Relaxed structures: Pb2ZnCl6

In Pb2ZnCl6, every Cl atom was replaced by F, Br or I. Each began in the structure of Pb2ZnCl6, and the atoms and the lattice relaxed within its symmetry.

Pb2ZnCl6 (I4/mmm), unstable to distortion according to a learned potential, relaxed in rVV10 (VASP):
{"group": "I4/mmm", "cell": {"a": 4.844, "c": 18.708}, "sites": [["Cl", "4c", 0, 0.5, 0], ["Cl", "4d", 0, 0.5, 0.25], ["Cl", "4e", 0, 0, 0.372], ["Pb", "4e", 0, 0, 0.1534], ["Zn", "2b", 0, 0, 0.5]]}

Pb2ZnBr6 (I4/mmm), held on the lattice of Pb2ZnCl6, relaxed in rVV10 (VASP):
{"group": "I4/mmm", "cell": {"a": 4.844, "c": 18.71}, "sites": [["Br", "4c", 0, 0.5, 0], ["Br", "4d", 0, 0.5, 0.25], ["Br", "4e", 0, 0, 0.3678], ["Pb", "4e", 0, 0, 0.1465], ["Zn", "2b", 0, 0, 0.5]]}
